Crystal record: GdWO4Br (P-1)

The starting structure is Materials Project mp-1192808.

Method
VASP relaxed the atoms and the lattice in PBE+U, with PBE PAW potentials (O, Br, Gd, W_sv), a 520 eV cutoff, Gaussian smearing of 0.05 eV, U = 6.2 eV on W d, U = 6 eV on Gd f and 4×3×2 k-points along the computed cell's own vectors. The spins are collinear and spin–orbit coupling is left out, so no moment has an orbital part. An atom's moment is the part within a sphere round it, so the atoms' moments needn't add up to the cell's. In a test, a search of spin orders like the one below ended with antiparallel spins for three in four known antiferromagnets, and with parallel ones for seven in eight ferromagnets.

Computing times, on virtual CPUs of a shared Intel Xeon server
Method | k-points | Work | Runs | Total CPU time
PBE+U (VASP) | 4×3×2 | 1 cell of 28 atoms, relaxed | 5 | 14 h
A total includes any relaxation, mostly from another method's geometry, and further runs for band edges, spin states, other properties or references, whose cells and meshes can differ.

The PBE+U formation energy is against the pure elements, each relaxed by the same method but with no U on W. It includes the fitted corrections of Wang et al. (2021) that the Materials Project uses: −0.687 eV for each O, −0.534 eV for each Br and −4.438 eV for each W. In a test on known compounds, such values lay typically 0.05 eV per atom from measured enthalpies, and over 0.18 in one case of ten. It doesn't show whether the crystal is stable against other compounds.

Structure
The crystal is triclinic, P-1 (No. 2), with a = 7.105 Å, b = 7.456 Å, c = 11.137 Å, α = 74.3°, β = 72.2°, γ = 85.5°. These and the sites are of the conventional cell, and the computed one has 28 atoms.

Element | Site | Position | Spin moment in PBE+U (μB)
O | 2i | 0.3110, 0.7407, 0.0425 | −0.01
O | 2i | 0.7919, 0.1164, 0.2011 | −0.01
O | 2i | 0.4562, 0.3725, 0.1969 | −0.01
O | 2i | 0.5903, 0.0098, 0.8074 | −0.01
O | 2i | 0.3537, 0.3559, 0.6651 | −0.01
O | 2i | 0.0282, 0.6086, 0.6952 | −0.01
O | 2i | 0.2022, 0.5062, 0.4441 | −0.01
O | 2i | 0.0512, 0.7788, 0.2923 | −0.01
Br | 2i | 0.2520, 0.0322, 0.4836 | −0.02
Br | 2i | 0.2096, 0.2712, 0.9864 | −0.01
Gd | 2i | 0.0649, 0.0998, 0.2706 | 6.84
Gd | 2i | 0.3980, 0.6636, 0.2341 | 6.84
W | 2i | 0.5903, 0.1853, 0.1327 | 0.00
W | 2i | 0.1279, 0.4190, 0.6230 | 0.00

Results
Net spin moment of the 28-atom cell: PBE+U gives 28.00 μB
Formation energy: PBE+U gives −2.650 eV/atom
Volume: PBE+U gives 19.31 Å³ per atom

In PBE+U the state given has parallel spins, and a gap at the computed k-points. Its spins started with sizes of 7 μB on Gd and 0.6 μB on W. The crystal was first relaxed from a start with parallel spins, and two other patterns of signs were then tried at that geometry. The first state is the one given. The nearest other had antiparallel spins that cancel, and lay within 1 meV per atom of Gd of it, above or below. So small a difference leaves the true order open. The relaxation kept the symmetry of the atoms and their starting spins. Any distortions of under 0.02 Å were then averaged out.